Computed properties of Zr8Ga3Co (P422)

This crystal was derived from Zr2Co (I4/mcm) by replacing 75% of the Co by Ga in an ordered pattern.

r2SCAN: meta-GGA DFT (our DFT code), gave the structure
PBEsol: plane-wave DFT (our DFT code), relaxed for itself
MACE-MPA-0: machine-learned potential, relaxed for itself

Computing times, on virtual CPUs of a shared Intel Xeon server
Method | k-points | One run
r2SCAN (our DFT code) | 6×5×5 | 3.7 min on 2 CPUs
PBEsol (our DFT code) | 6×5×5 | 2.8 min on 1 CPU
r2SCAN+rVV10 (our DFT code) | 6×5×5 | 4.8 min on 1 CPU
TM (VASP) | 6×5×5 | not given
MACE-MPA-0 | n/a | under 1 s on 1 CPU
One run is the wall time to compute the 12-atom cell from scratch, at fixed geometry with those k-points, plus any analysis of its bands, orbitals and charges, which differs between methods.

The properties listed below are for a state with no moment on Co. The density of states is a broadened average over interpolated bands, and can be 20% or more from the value at the Fermi level itself.

Formation energy (eV/atom): r2SCAN gives −0.406, PBEsol gives −0.416, MACE-MPA-0 gives −0.397
Volume per atom (Å³): r2SCAN gives 19.87, PBEsol gives 19.19, MACE-MPA-0 gives 19.93
Bulk modulus (GPa): r2SCAN gives 114, PBEsol gives 117, MACE-MPA-0 gives 95
Density of states within 0.4 eV of E_F (states/eV per atom): r2SCAN gives 1.16, PBEsol gives 1.22
Shear modulus (GPa): r2SCAN gives 22, PBEsol gives 24, MACE-MPA-0 gives 30
Debye temperature from elasticity (K): r2SCAN gives 222, PBEsol gives 228, MACE-MPA-0 gives 258

It has no band gap in r2SCAN, and the states at the Fermi level are mainly Zr d.

At 0 K, PBEsol finds no imaginary vibration at the zone centre. Its r2SCAN energy of mixing from Zr2Co and Zr2Ga in the I4/mcm structure is +46 meV/atom.

The crystal is tetragonal (P422). Its primitive cell in POSCAR format:
Zr8Ga3Co
1.0
0 0 -5.3688
0 6.6641 0
6.6641 0 0
Ga Co Zr
3 1 8
Direct
0.75 0 0
0.25 0.5 0.5
0.25 0 0
0.75 0.5 0.5
0.9972 0.6531 0.1624
0.5028 0.1624 0.6531
0.5028 0.8376 0.3469
0.9972 0.3469 0.8376
0.9972 0.1624 0.3469
0.5028 0.6531 0.8376
0.5028 0.3469 0.1624
0.9972 0.8376 0.6531